Monoclinic CoAl4Pd4 from first principles

CoAl4Pd4 was derived from CoNi8 (I4/mmm) by replacing Ni by Al, then replacing 50% of the Al by Pd in an ordered pattern.

Our DFT code relaxed the cell in r2SCAN, with our DFT code's soft PAW datasets, plane waves to 500 eV, Gaussian smearing of 0.1 eV. That geometry also served for mTASK (VASP). A copy was also relaxed with the hybrid HSE06 (our DFT code) and the machine-learned potential MACE-MPA-0.

Computing times, on virtual CPUs of a shared AMD EPYC server
Method | k-points | One run
r2SCAN (our DFT code) | 9×9×9 | 4.6 min on 1 CPU
r2SCAN (VASP) | 9×9×9 | not given
r2SCAN+rVV10 (our DFT code) | 9×9×9 | 2.6 min on 1 CPU
mTASK (VASP) | 9×9×9 | not given
HSE06 (our DFT code) | 9×9×9 | 1.9 min on 12 CPUs
HSE12 (our DFT code) | 9×9×9 | 4.6 min on 12 CPUs
MACE-MPA-0 | n/a | under 1 s on 1 CPU
One run is the wall time to compute the 9-atom cell from scratch, at fixed geometry with those k-points, plus any analysis of its bands, orbitals and charges, which differs between methods.

The cell's proportions changed by 57% as it relaxed. The properties listed below are for a state with no moment on Co. HSE06 tends to make a metal's bands too wide and its moments too large, so a GGA is often nearer to measurement. mTASK is a more strongly nonlocal form of the meta-GGA TASK, made for the gaps of low-dimensional materials. The density of states is a broadened average over interpolated bands, and can be 20% or more from the value at the Fermi level itself.

{"space_group": "Cm (No. 8)", "abc_angstrom": [13.069, 2.876, 8.955], "angles": [90, 131.94, 90], "sites": [["Co", "2a", 0.0306, 0, 0.0014], ["Pd", "2a", 0.6675, 0, 0.3544], ["Al", "2a", 0.3528, 0, 0.7166], ["Pd", "2a", 0.3663, 0, 0.0625], ["Al", "2a", 0.6421, 0, 0.9248], ["Pd", "2a", 0.6818, 0, 0.6873], ["Al", "2a", 0.2882, 0, 0.2766], ["Pd", "2a", 0.9561, 0, 0.6034], ["Al", "2a", 0.0146, 0, 0.373]]}

Property | r2SCAN | HSE06 | MACE-MPA-0 | mTASK
Formation energy (eV/atom) | −0.648 | −0.730 | −0.672 | n/a
Volume per atom (Å³) | 13.91 | 13.92 | 14.27 | n/a
Bulk modulus (GPa) | n/a | n/a | 135 | n/a
Density of states within 0.4 eV of E_F (states/eV per atom) | 0.44 | 0.29 | n/a | 0.39

It has no band gap in r2SCAN. It has none in HSE06 or HSE12 either.

At 0 K, MACE-MPA-0 finds no imaginary vibration in a supercell of 72 atoms.